Relaxed structures: MgPdGa

In MgPdGa, a fraction x of the Pd atoms was replaced by Ni. Every composition used one cell of 9 atoms with 3 of these sites, and the atoms and the lattice relaxed.

MgPdGa (P-62m), relaxed in PBEsol (VASP):
{"group": "P-62m", "cell": {"a": 7.366, "c": 3.062}, "sites": [["Ga", "3g", 0, 0.2895, 0.5], ["Mg", "3f", 0, 0.62, 0], ["Pd", "1a", 0, 0, 0], ["Pd", "2d", "1/3", "2/3", 0.5]]}

MgPdGa (P-62m), relaxed in r2SCAN-L (VASP):
{"group": "P-62m", "cell": {"a": 7.409, "c": 3.086}, "sites": [["Ga", "3g", 0, 0.2903, 0.5], ["Mg", "3f", 0, 0.6208, 0], ["Pd", "1a", 0, 0, 0], ["Pd", "2d", "1/3", "2/3", 0.5]]}

Mg3NiPd2Ga3 (P-62m), relaxed in PBEsol (VASP):
{"group": "P-62m", "cell": {"a": 7.148, "c": 3.159}, "sites": [["Ga", "3g", 0, 0.2655, 0.5], ["Mg", "3f", 0, 0.612, 0], ["Ni", "1a", 0, 0, 0], ["Pd", "2d", "1/3", "2/3", 0.5]]}

Mg3NiPd2Ga3 (P-62m), relaxed in r2SCAN-L (VASP):
{"group": "P-62m", "cell": {"a": 7.197, "c": 3.161}, "sites": [["Ga", "3g", 0, 0.2664, 0.5], ["Mg", "3f", 0, 0.6142, 0], ["Ni", "1a", 0, 0, 0], ["Pd", "2d", "1/3", "2/3", 0.5]]}

Mg3Ni2PdGa3 (P-6), relaxed in PBEsol (VASP):
{"group": "P-6", "cell": {"a": 7.161, "c": 3.01}, "sites": [["Ga", "3k", 0.0087, 0.2831, 0.5], ["Mg", "3j", 0.0067, 0.6189, 0], ["Ni", "1a", 0, 0, 0], ["Ni", "1d", "1/3", "2/3", 0.5], ["Pd", "1f", "2/3", "1/3", 0.5]]}

Mg3Ni2PdGa3 (P-6), relaxed in r2SCAN-L (VASP):
{"group": "P-6", "cell": {"a": 7.193, "c": 3.018}, "sites": [["Ga", "3k", 0.0104, 0.2852, 0.5], ["Mg", "3j", 0.0069, 0.6207, 0], ["Ni", "1a", 0, 0, 0], ["Ni", "1d", "1/3", "2/3", 0.5], ["Pd", "1f", "2/3", "1/3", 0.5]]}

MgNiGa (P-62m), relaxed in PBEsol (VASP):
{"group": "P-62m", "cell": {"a": 7.058, "c": 2.986}, "sites": [["Ga", "3g", 0, 0.2847, 0.5], ["Mg", "3f", 0, 0.6166, 0], ["Ni", "1a", 0, 0, 0], ["Ni", "2d", "1/3", "2/3", 0.5]]}

MgNiGa (P-62m), relaxed in r2SCAN-L (VASP):
{"group": "P-62m", "cell": {"a": 7.089, "c": 2.99}, "sites": [["Ga", "3g", 0, 0.2865, 0.5], ["Mg", "3f", 0, 0.6184, 0], ["Ni", "1a", 0, 0, 0], ["Ni", "2d", "1/3", "2/3", 0.5]]}
